HfPd4Zn (F-43m)

This crystal was built from HfCu4Zn (F-43m) by replacing Cu by Pd.

Method
PBEsol: plane-wave DFT (VASP), gave the structure
HSE06: hybrid DFT (VASP), at the PBEsol geometry
PET-OMat-S: machine-learned potential, relaxed for itself

Computing times, on virtual CPUs of a shared Intel Xeon server
Method | k-points | One run
PBEsol (VASP) | 9×9×9 | 1.8 min on 1 CPU
OFR2 (VASP) | 9×9×9 | 2.8 min on 1 CPU
HSE06 (VASP) | 8×8×8 | 17 min on 16 CPUs
PET-OMat-S | n/a | under 1 s on 1 CPU
One run is the wall time to compute the 6-atom cell from scratch, at fixed geometry with those k-points, plus any analysis of its bands, orbitals and charges, which differs between methods. HSE06 (VASP) takes its exact exchange from every second k-point along each axis.

A machine-learned potential finds that this structure, once disturbed, distorts and gains at least 278 meV per atom. HSE06 tends to make a metal's bands too wide and its moments too large, so a GGA is often nearer to measurement. The density of states is a broadened average over interpolated bands, and can be 20% or more from the value at the Fermi level itself.

Properties
Property | PBEsol | HSE06 | PET-OMat-S
Formation energy (eV/atom) | −0.393 | n/a | −0.407
Volume per atom (Å³) | 15.96 | n/a | 16.69
Bulk modulus (GPa) | 178 | n/a | 149
Density of states at E_F (states/eV per atom) | 0.57 | 0.42 | n/a
Shear modulus (GPa) | 60 | n/a | 54
Debye temperature from elasticity (K) | 303 | n/a | 289
Highest phonon at Γ (cm⁻¹) | 355 | n/a | 333

It has no band gap in PBEsol, and the states at the Fermi level are mainly Pd d. It has none in HSE06 either.

Stability
At 0 K, PBEsol finds it unstable, with imaginary vibration at the zone centre (down to 85i cm⁻¹).

Structure
The crystal is cubic (F-43m). Its primitive cell in POSCAR format:
HfPd4Zn
1.0
-2.5675 3.631 2.5675
0 0 5.135
2.5675 3.631 2.5675
Pd Zn Hf
4 1 1
Direct
0.3753 0.8742 0.3753
0.3753 0.3753 0.8742
0.3753 0.3753 0.3753
0.8742 0.3753 0.3753
0.75 0.75 0.75
0 0 0